Orthorhombic RhIn3 from first principles

RhIn3 was derived from RhIn3 (P42/mnm) by relaxing it anew from a structure of space group Pnma.

Method
r2SCAN: meta-GGA DFT (VASP), gave the structure
HSE06: hybrid DFT (VASP), at the r2SCAN geometry
PBEsol: plane-wave DFT (GPAW), relaxed for itself
MACE-MPA-0: machine-learned potential, relaxed for itself

Computing times, on virtual CPUs of a shared Intel Xeon server
Method | k-points | One run
r2SCAN (VASP) | 5×4×6 | not given
r2SCAN (GPAW) | 5×4×6 | 24 min on 8 CPUs
PBEsol (GPAW) | 5×4×6 | 3.2 min on 8 CPUs
r2SCAN-L (VASP) | 5×4×6 | not given
HSE06 (VASP) | 6×4×6 | not given
MACE-MPA-0 | n/a | under 1 s on 1 CPU
One run is the wall time to compute the 16-atom cell from scratch, at fixed geometry with those k-points, plus any analysis of its bands, orbitals and charges, which differs between methods. HSE06 (VASP) takes its exact exchange from every second k-point along each axis.

HSE06 tends to make a metal's bands too wide and its moments too large, so a GGA is often nearer to measurement. The density of states is a broadened average over interpolated bands, and can be 20% or more from the value at the Fermi level itself.

Structure
Orthorhombic, Pnma (No. 62), with a = 7.421 Å, b = 8.372 Å, c = 5.352 Å
Rh 4c (0.130, 1/4, 0.067)
In 4c (0.006, 3/4, 0.414), 8d (0.330, 0.052, 0.366)

Properties
Property | Method and value
Formation energy (eV/atom) | r2SCAN gives −0.358, PBEsol gives −0.315, MACE-MPA-0 gives −0.286
Volume per atom (Å³) | r2SCAN gives 20.78, PBEsol gives 20.23, MACE-MPA-0 gives 21.29
Bulk modulus (GPa) | MACE-MPA-0 gives 81
Density of states within 0.4 eV of E_F (states/eV per atom) | r2SCAN gives 0.40, HSE06 gives 0.32, PBEsol gives 0.41

It has no band gap in r2SCAN, and the states at the Fermi level are mainly Rh d and In p. It has none in HSE06 either.

Experiment
A sample of this composition has been made, with a cell that fits P42/mnm (Pöttgen et al., 1998).

Stability
At 0 K, MACE-MPA-0 finds no imaginary vibration in a supercell of 32 atoms. In r2SCAN another structure, of space group P42/mnm, lies 25 meV/atom lower.